Relaxed structures: Ta2MnCuPt12

Biaxial strain was applied to Ta2MnCuPt12 in the (001) plane. Positive strain is tensile. The atoms and the rest of the lattice relaxed, so that the only stress is the imposed one.

Ta2MnCuPt12 (I4/mmm), spin-polarized, relaxed in PBEsol (VASP):
{"group": "I4/mmm", "cell": {"a": 5.545, "c": 15.491}, "sites": [["Cu", "2a", 0, 0, 0], ["Mn", "2b", 0, 0, 0.5], ["Pt", "4c", 0, 0.5, 0], ["Pt", "4d", 0, 0.5, 0.25], ["Pt", "16m", 0.2496, 0.2496, 0.1254], ["Ta", "4e", 0, 0, 0.2521]]}

Ta2MnCuPt12 (I4/mmm), -1% biaxial strain in the (001) plane, spin-polarized, relaxed in PBEsol (VASP):
{"group": "I4/mmm", "cell": {"a": 5.49, "c": 15.672}, "sites": [["Cu", "2a", 0, 0, 0], ["Mn", "2b", 0, 0, 0.5], ["Pt", "4c", 0, 0.5, 0], ["Pt", "4d", 0, 0.5, 0.25], ["Pt", "16m", 0.2496, 0.2496, 0.1254], ["Ta", "4e", 0, 0, 0.2521]]}

Ta2MnCuPt12 (I4/mmm), -0.5% biaxial strain in the (001) plane, spin-polarized, relaxed in PBEsol (VASP):
{"group": "I4/mmm", "cell": {"a": 5.517, "c": 15.582}, "sites": [["Cu", "2a", 0, 0, 0], ["Mn", "2b", 0, 0, 0.5], ["Pt", "4c", 0, 0.5, 0], ["Pt", "4d", 0, 0.5, 0.25], ["Pt", "16m", 0.2496, 0.2496, 0.1254], ["Ta", "4e", 0, 0, 0.2521]]}

Ta2MnCuPt12 (I4/mmm), +0.5% biaxial strain in the (001) plane, spin-polarized, relaxed in PBEsol (VASP):
{"group": "I4/mmm", "cell": {"a": 5.573, "c": 15.399}, "sites": [["Cu", "2a", 0, 0, 0], ["Mn", "2b", 0, 0, 0.5], ["Pt", "4c", 0, 0.5, 0], ["Pt", "4d", 0, 0.5, 0.25], ["Pt", "16m", 0.2495, 0.2495, 0.1254], ["Ta", "4e", 0, 0, 0.2521]]}

Ta2MnCuPt12 (I4/mmm), +1% biaxial strain in the (001) plane, spin-polarized, relaxed in PBEsol (VASP):
{"group": "I4/mmm", "cell": {"a": 5.6, "c": 15.305}, "sites": [["Cu", "2a", 0, 0, 0], ["Mn", "2b", 0, 0, 0.5], ["Pt", "4c", 0, 0.5, 0], ["Pt", "4d", 0, 0.5, 0.25], ["Pt", "16m", 0.2495, 0.2495, 0.1253], ["Ta", "4e", 0, 0, 0.2521]]}

Ta2MnCuPt12 (I4/mmm), +1% biaxial strain in the (001) plane, other dimensions held, spin-polarized, relaxed in PBEsol (VASP):
{"group": "I4/mmm", "cell": {"a": 5.6, "c": 15.491}, "sites": [["Cu", "2a", 0, 0, 0], ["Mn", "2b", 0, 0, 0.5], ["Pt", "4c", 0, 0.5, 0], ["Pt", "4d", 0, 0.5, 0.25], ["Pt", "16m", 0.2495, 0.2495, 0.1257], ["Ta", "4e", 0, 0, 0.2522]]}
